Relaxed structures: PtCu

In PtCu, every Pt atom was replaced by Ru, Rh or Ir. Each began in the structure of PtCu, and the atoms and the lattice relaxed within its symmetry.

PtCu (P4mm), relaxed in r2SCAN (our DFT code):
{"group": "P4mm", "cell": {"a": 2.755, "c": 10.608}, "sites": [["Cu", "1a", 0, 0, 0.0153], ["Cu", "1b", 0.5, 0.5, 0.1596], ["Cu", "1b", 0.5, 0.5, 0.4917], ["Pt", "1a", 0, 0, 0.3241], ["Pt", "1a", 0, 0, 0.659], ["Pt", "1b", 0.5, 0.5, 0.8503]]}

PtCu (P4mm), relaxed in PBEsol (our DFT code):
{"group": "P4mm", "cell": {"a": 2.741, "c": 10.56}, "sites": [["Cu", "1a", 0, 0, 0.0148], ["Cu", "1b", 0.5, 0.5, 0.1599], ["Cu", "1b", 0.5, 0.5, 0.492], ["Pt", "1a", 0, 0, 0.3247], ["Pt", "1a", 0, 0, 0.6594], ["Pt", "1b", 0.5, 0.5, 0.8493]]}

PtCu (P4mm), relaxed in BLYP (VASP):
{"group": "P4mm", "cell": {"a": 2.829, "c": 11.082}, "sites": [["Cu", "1a", 0, 0, 0.0135], ["Cu", "1b", 0.5, 0.5, 0.1608], ["Cu", "1b", 0.5, 0.5, 0.4923], ["Pt", "1a", 0, 0, 0.3248], ["Pt", "1a", 0, 0, 0.6593], ["Pt", "1b", 0.5, 0.5, 0.8492]]}

PtCu (P4mm), relaxed in OFR2 (VASP):
{"group": "P4mm", "cell": {"a": 2.743, "c": 10.594}, "sites": [["Cu", "1a", 0, 0, 0.0149], ["Cu", "1b", 0.5, 0.5, 0.1598], ["Cu", "1b", 0.5, 0.5, 0.4919], ["Pt", "1a", 0, 0, 0.3245], ["Pt", "1a", 0, 0, 0.6592], ["Pt", "1b", 0.5, 0.5, 0.8497]]}

PtCu (P4mm), relaxed in r2SCAN+SOC (our DFT code):
{"group": "P4mm", "cell": {"a": 2.747, "c": 10.666}, "sites": [["Cu", "1a", 0, 0, 0.0148], ["Cu", "1b", 0.5, 0.5, 0.1599], ["Cu", "1b", 0.5, 0.5, 0.4918], ["Pt", "1a", 0, 0, 0.3245], ["Pt", "1a", 0, 0, 0.6594], ["Pt", "1b", 0.5, 0.5, 0.8497]]}

PtCu (P4mm), relaxed in HSE06 (our DFT code):
{"group": "P4mm", "cell": {"a": 2.758, "c": 10.704}, "sites": [["Cu", "1a", 0, 0, 0.0128], ["Cu", "1b", 0.5, 0.5, 0.1612], ["Cu", "1b", 0.5, 0.5, 0.4927], ["Pt", "1a", 0, 0, 0.3252], ["Pt", "1a", 0, 0, 0.6599], ["Pt", "1b", 0.5, 0.5, 0.8484]]}

PtCu (P4mm), relaxed in HSE12 (our DFT code):
{"group": "P4mm", "cell": {"a": 2.757, "c": 10.694}, "sites": [["Cu", "1a", 0, 0, 0.0129], ["Cu", "1b", 0.5, 0.5, 0.1612], ["Cu", "1b", 0.5, 0.5, 0.4926], ["Pt", "1a", 0, 0, 0.325], ["Pt", "1a", 0, 0, 0.6599], ["Pt", "1b", 0.5, 0.5, 0.8485]]}

PtCu (P4mm), relaxed in vdW-DF (SIESTA):
{"group": "P4mm", "cell": {"a": 2.83, "c": 10.905}, "sites": [["Cu", "1a", 0, 0, 0.0146], ["Cu", "1b", 0.5, 0.5, 0.1596], ["Cu", "1b", 0.5, 0.5, 0.4921], ["Pt", "1a", 0, 0, 0.324], ["Pt", "1a", 0, 0, 0.6598], ["Pt", "1b", 0.5, 0.5, 0.8499]]}

RuCu (P4mm), relaxed in PBEsol (our DFT code):
{"group": "P4mm", "cell": {"a": 2.651, "c": 10.692}, "sites": [["Cu", "1a", 0, 0, 0.0079], ["Cu", "1b", 0.5, 0.5, 0.1607], ["Cu", "1b", 0.5, 0.5, 0.4962], ["Ru", "1a", 0, 0, 0.328], ["Ru", "1a", 0, 0, 0.6724], ["Ru", "1b", 0.5, 0.5, 0.8347]]}

RuCu (P4mm), relaxed in BLYP (VASP):
{"group": "P4mm", "cell": {"a": 2.727, "c": 11.172}, "sites": [["Cu", "1a", 0, 0, 0.006], ["Cu", "1b", 0.5, 0.5, 0.1611], ["Cu", "1b", 0.5, 0.5, 0.4973], ["Ru", "1a", 0, 0, 0.3288], ["Ru", "1a", 0, 0, 0.6747], ["Ru", "1b", 0.5, 0.5, 0.8321]]}

RuCu (P4mm), relaxed in r2SCAN+SOC (our DFT code):
{"group": "P4mm", "cell": {"a": 2.663, "c": 10.735}, "sites": [["Cu", "1a", 0, 0, 0.0082], ["Cu", "1b", 0.5, 0.5, 0.1601], ["Cu", "1b", 0.5, 0.5, 0.4962], ["Ru", "1a", 0, 0, 0.3278], ["Ru", "1a", 0, 0, 0.6731], ["Ru", "1b", 0.5, 0.5, 0.8347]]}

RuCu (P4mm), relaxed in HSE06 (our DFT code):
{"group": "P4mm", "cell": {"a": 2.646, "c": 10.959}, "sites": [["Cu", "1a", 0, 0, 0.0046], ["Cu", "1b", 0.5, 0.5, 0.1603], ["Cu", "1b", 0.5, 0.5, 0.4983], ["Ru", "1a", 0, 0, 0.3294], ["Ru", "1a", 0, 0, 0.6767], ["Ru", "1b", 0.5, 0.5, 0.8306]]}

RuCu (P4mm), relaxed in HSE12 (our DFT code):
{"group": "P4mm", "cell": {"a": 2.646, "c": 10.938}, "sites": [["Cu", "1a", 0, 0, 0.0042], ["Cu", "1b", 0.5, 0.5, 0.1597], ["Cu", "1b", 0.5, 0.5, 0.4985], ["Ru", "1a", 0, 0, 0.3294], ["Ru", "1a", 0, 0, 0.6781], ["Ru", "1b", 0.5, 0.5, 0.8301]]}

RuCu (P4mm), relaxed in vdW-DF (SIESTA):
{"group": "P4mm", "cell": {"a": 2.72, "c": 11.132}, "sites": [["Cu", "1a", 0, 0, 0.0068], ["Cu", "1b", 0.5, 0.5, 0.1595], ["Cu", "1b", 0.5, 0.5, 0.4977], ["Ru", "1a", 0, 0, 0.3281], ["Ru", "1a", 0, 0, 0.6745], ["Ru", "1b", 0.5, 0.5, 0.8334]]}

RhCu (P4mm), relaxed in PBEsol (our DFT code):
{"group": "P4mm", "cell": {"a": 2.658, "c": 10.66}, "sites": [["Cu", "1a", 0, 0, 0.0088], ["Cu", "1b", 0.5, 0.5, 0.1616], ["Cu", "1b", 0.5, 0.5, 0.4958], ["Rh", "1a", 0, 0, 0.3283], ["Rh", "1a", 0, 0, 0.6675], ["Rh", "1b", 0.5, 0.5, 0.838]]}

RhCu (P4mm), relaxed in BLYP (VASP):
{"group": "P4mm", "cell": {"a": 2.744, "c": 11.121}, "sites": [["Cu", "1a", 0, 0, 0.0077], ["Cu", "1b", 0.5, 0.5, 0.1618], ["Cu", "1b", 0.5, 0.5, 0.4964], ["Rh", "1a", 0, 0, 0.3287], ["Rh", "1a", 0, 0, 0.6686], ["Rh", "1b", 0.5, 0.5, 0.8368]]}

RhCu (P4mm), relaxed in r2SCAN+SOC (our DFT code):
{"group": "P4mm", "cell": {"a": 2.676, "c": 10.664}, "sites": [["Cu", "1a", 0, 0, 0.0093], ["Cu", "1b", 0.5, 0.5, 0.1611], ["Cu", "1b", 0.5, 0.5, 0.4956], ["Rh", "1a", 0, 0, 0.328], ["Rh", "1a", 0, 0, 0.6674], ["Rh", "1b", 0.5, 0.5, 0.8386]]}

RhCu (P4mm), relaxed in HSE06 (our DFT code):
{"group": "P4mm", "cell": {"a": 2.662, "c": 10.89}, "sites": [["Cu", "1a", 0, 0, 0.006], ["Cu", "1b", 0.5, 0.5, 0.162], ["Cu", "1b", 0.5, 0.5, 0.4977], ["Rh", "1a", 0, 0, 0.3291], ["Rh", "1a", 0, 0, 0.67], ["Rh", "1b", 0.5, 0.5, 0.8352]]}

RhCu (P4mm), relaxed in HSE12 (our DFT code):
{"group": "P4mm", "cell": {"a": 2.659, "c": 10.888}, "sites": [["Cu", "1a", 0, 0, 0.0057], ["Cu", "1b", 0.5, 0.5, 0.1615], ["Cu", "1b", 0.5, 0.5, 0.4982], ["Rh", "1a", 0, 0, 0.3289], ["Rh", "1a", 0, 0, 0.6705], ["Rh", "1b", 0.5, 0.5, 0.8353]]}

RhCu (P4mm), relaxed in vdW-DF (SIESTA):
{"group": "P4mm", "cell": {"a": 2.738, "c": 11.078}, "sites": [["Cu", "1a", 0, 0, 0.0084], ["Cu", "1b", 0.5, 0.5, 0.1607], ["Cu", "1b", 0.5, 0.5, 0.4966], ["Rh", "1a", 0, 0, 0.3281], ["Rh", "1a", 0, 0, 0.6686], ["Rh", "1b", 0.5, 0.5, 0.8376]]}

IrCu (P4mm), relaxed in PBEsol (our DFT code):
{"group": "P4mm", "cell": {"a": 2.684, "c": 10.705}, "sites": [["Cu", "1a", 0, 0, 0.0096], ["Cu", "1b", 0.5, 0.5, 0.1615], ["Cu", "1b", 0.5, 0.5, 0.495], ["Ir", "1a", 0, 0, 0.3269], ["Ir", "1a", 0, 0, 0.6685], ["Ir", "1b", 0.5, 0.5, 0.8384]]}

IrCu (P4mm), relaxed in BLYP (VASP):
{"group": "P4mm", "cell": {"a": 2.759, "c": 11.234}, "sites": [["Cu", "1a", 0, 0, 0.0077], ["Cu", "1b", 0.5, 0.5, 0.1622], ["Cu", "1b", 0.5, 0.5, 0.4961], ["Ir", "1a", 0, 0, 0.3277], ["Ir", "1a", 0, 0, 0.6699], ["Ir", "1b", 0.5, 0.5, 0.8365]]}

IrCu (P4mm), relaxed in OFR2 (VASP):
{"group": "P4mm", "cell": {"a": 2.69, "c": 10.703}, "sites": [["Cu", "1a", 0, 0, 0.0102], ["Cu", "1b", 0.5, 0.5, 0.1614], ["Cu", "1b", 0.5, 0.5, 0.4947], ["Ir", "1a", 0, 0, 0.3267], ["Ir", "1a", 0, 0, 0.6681], ["Ir", "1b", 0.5, 0.5, 0.8389]]}

IrCu (P4mm), relaxed in r2SCAN+SOC (our DFT code):
{"group": "P4mm", "cell": {"a": 2.696, "c": 10.745}, "sites": [["Cu", "1a", 0, 0, 0.0097], ["Cu", "1b", 0.5, 0.5, 0.1611], ["Cu", "1b", 0.5, 0.5, 0.495], ["Ir", "1a", 0, 0, 0.3265], ["Ir", "1a", 0, 0, 0.6689], ["Ir", "1b", 0.5, 0.5, 0.8387]]}

IrCu (P4mm), relaxed in HSE06 (our DFT code):
{"group": "P4mm", "cell": {"a": 2.68, "c": 10.935}, "sites": [["Cu", "1a", 0, 0, 0.0066], ["Cu", "1b", 0.5, 0.5, 0.163], ["Cu", "1b", 0.5, 0.5, 0.4968], ["Ir", "1a", 0, 0, 0.3282], ["Ir", "1a", 0, 0, 0.6709], ["Ir", "1b", 0.5, 0.5, 0.8346]]}

IrCu (P4mm), relaxed in HSE12 (our DFT code):
{"group": "P4mm", "cell": {"a": 2.675, "c": 10.955}, "sites": [["Cu", "1a", 0, 0, 0.0063], ["Cu", "1b", 0.5, 0.5, 0.1631], ["Cu", "1b", 0.5, 0.5, 0.4971], ["Ir", "1a", 0, 0, 0.3281], ["Ir", "1a", 0, 0, 0.6714], ["Ir", "1b", 0.5, 0.5, 0.8341]]}

IrCu (P4mm), relaxed in vdW-DF (SIESTA):
{"group": "P4mm", "cell": {"a": 2.755, "c": 11.03}, "sites": [["Cu", "1a", 0, 0, 0.0088], ["Cu", "1b", 0.5, 0.5, 0.161], ["Cu", "1b", 0.5, 0.5, 0.496], ["Ir", "1a", 0, 0, 0.3274], ["Ir", "1a", 0, 0, 0.6693], ["Ir", "1b", 0.5, 0.5, 0.8374]]}

RhCu (P4mm), held on the lattice of PtCu, relaxed in r2SCAN (our DFT code):
{"group": "P4mm", "cell": {"a": 2.756, "c": 10.606}, "sites": [["Cu", "1a", 0, 0, 0.0092], ["Cu", "1b", 0.5, 0.5, 0.1623], ["Cu", "1b", 0.5, 0.5, 0.4952], ["Rh", "1a", 0, 0, 0.3284], ["Rh", "1a", 0, 0, 0.6675], ["Rh", "1b", 0.5, 0.5, 0.8374]]}

RhCu (P4mm), held on the lattice of PtCu, relaxed in PBEsol (our DFT code):
{"group": "P4mm", "cell": {"a": 2.741, "c": 10.56}, "sites": [["Cu", "1a", 0, 0, 0.0088], ["Cu", "1b", 0.5, 0.5, 0.1625], ["Cu", "1b", 0.5, 0.5, 0.4953], ["Rh", "1a", 0, 0, 0.3287], ["Rh", "1a", 0, 0, 0.6675], ["Rh", "1b", 0.5, 0.5, 0.8372]]}

RhCu (P4mm), held on the lattice of PtCu, relaxed in BLYP (VASP):
{"group": "P4mm", "cell": {"a": 2.829, "c": 11.08}, "sites": [["Cu", "1a", 0, 0, 0.0069], ["Cu", "1b", 0.5, 0.5, 0.1635], ["Cu", "1b", 0.5, 0.5, 0.4961], ["Rh", "1a", 0, 0, 0.3292], ["Rh", "1a", 0, 0, 0.6689], ["Rh", "1b", 0.5, 0.5, 0.8353]]}

RhCu (P4mm), held on the lattice of PtCu, relaxed in r2SCAN+SOC (our DFT code):
{"group": "P4mm", "cell": {"a": 2.747, "c": 10.666}, "sites": [["Cu", "1a", 0, 0, 0.0089], ["Cu", "1b", 0.5, 0.5, 0.1621], ["Cu", "1b", 0.5, 0.5, 0.4954], ["Rh", "1a", 0, 0, 0.3284], ["Rh", "1a", 0, 0, 0.6678], ["Rh", "1b", 0.5, 0.5, 0.8373]]}

RhCu (P4mm), held on the lattice of PtCu, relaxed in HSE06 (our DFT code):
{"group": "P4mm", "cell": {"a": 2.757, "c": 10.706}, "sites": [["Cu", "1a", 0, 0, 0.0059], ["Cu", "1b", 0.5, 0.5, 0.1636], ["Cu", "1b", 0.5, 0.5, 0.4972], ["Rh", "1a", 0, 0, 0.3298], ["Rh", "1a", 0, 0, 0.6697], ["Rh", "1b", 0.5, 0.5, 0.8338]]}

RhCu (P4mm), held on the lattice of PtCu, relaxed in HSE12 (our DFT code):
{"group": "P4mm", "cell": {"a": 2.756, "c": 10.697}, "sites": [["Cu", "1a", 0, 0, 0.0055], ["Cu", "1b", 0.5, 0.5, 0.163], ["Cu", "1b", 0.5, 0.5, 0.4975], ["Rh", "1a", 0, 0, 0.3297], ["Rh", "1a", 0, 0, 0.6698], ["Rh", "1b", 0.5, 0.5, 0.8345]]}

RhCu (P4mm), held on the lattice of PtCu, relaxed in vdW-DF (SIESTA):
{"group": "P4mm", "cell": {"a": 2.831, "c": 10.9}, "sites": [["Cu", "1a", 0, 0, 0.009], ["Cu", "1b", 0.5, 0.5, 0.1614], ["Cu", "1b", 0.5, 0.5, 0.4958], ["Rh", "1a", 0, 0, 0.3281], ["Rh", "1a", 0, 0, 0.6687], ["Rh", "1b", 0.5, 0.5, 0.837]]}
